Computed properties of LaLu5IrS2 (Amm2)

LaLu5IrS2 was built from La6IrTe2 (P-62m) by replacing 83.3% of the La by Lu in an ordered pattern, then replacing Te by S.

r2SCAN: meta-GGA DFT (our DFT code), gave the structure
HSE06: hybrid DFT (our DFT code), at the r2SCAN geometry
PBEsol: plane-wave DFT (our DFT code), relaxed for itself

Computing times, on virtual CPUs of a shared AMD EPYC server
Method | k-points | One run
r2SCAN (our DFT code) | 4×4×8 | 78 s on 1 CPU
r2SCAN (VASP) | 4×4×8 | not given
PBEsol (our DFT code) | 4×4×8 | 56 s on 1 CPU
MS-PBEl (VASP) | 4×4×8 | not given
r2SCAN+SOC (our DFT code) | 4×4×8 | 2.7 min on 2 CPUs
HSE06 (our DFT code) | 4×4×8 | 1.9 min on 6 CPUs
One run is the wall time to compute the 9-atom cell from scratch, at fixed geometry with those k-points, plus any analysis of its bands, orbitals and charges, which differs between methods.

A machine-learned potential finds that this structure, once disturbed, distorts and gains at least 61 meV per atom. The formation energy's elemental references include the S8 molecule. HSE06 tends to make a metal's bands too wide and its moments too large, so a GGA is often nearer to measurement. The density of states is a broadened average over interpolated bands, and can be 20% or more from the value at the Fermi level itself.

Orthorhombic, Amm2 (No. 38), with a = 3.946 Å, b = 14.659 Å, c = 7.215 Å
S 4e (1/2, 0.2025, 0.498)
Lu 4d (0, 0.3004, 0.289), 2a (0, 0, 0.396), 4e (1/2, 0.1212, 0.138)
La 2b (1/2, 0, 0.725)
Ir 2a (0, 0, 0.029)

Method | Formation energy (eV/atom) | Volume per atom (Å³) | Density of states at E_F (states/eV per atom) | Highest phonon at Γ (cm⁻¹)
r2SCAN | −0.960 | 23.18 | 0.82 | n/a
HSE06 | n/a | n/a | 0.70 | n/a
PBEsol | −0.888 | 22.06 | 0.86 | 208

It has no band gap in r2SCAN. It has none in HSE06 either. The machine-learned potential PET-MAD-S 1.6 has no result, as it relaxes the crystal to another structure.

At 0 K, PBEsol finds it unstable, with imaginary vibration at the zone centre (down to 43i cm⁻¹).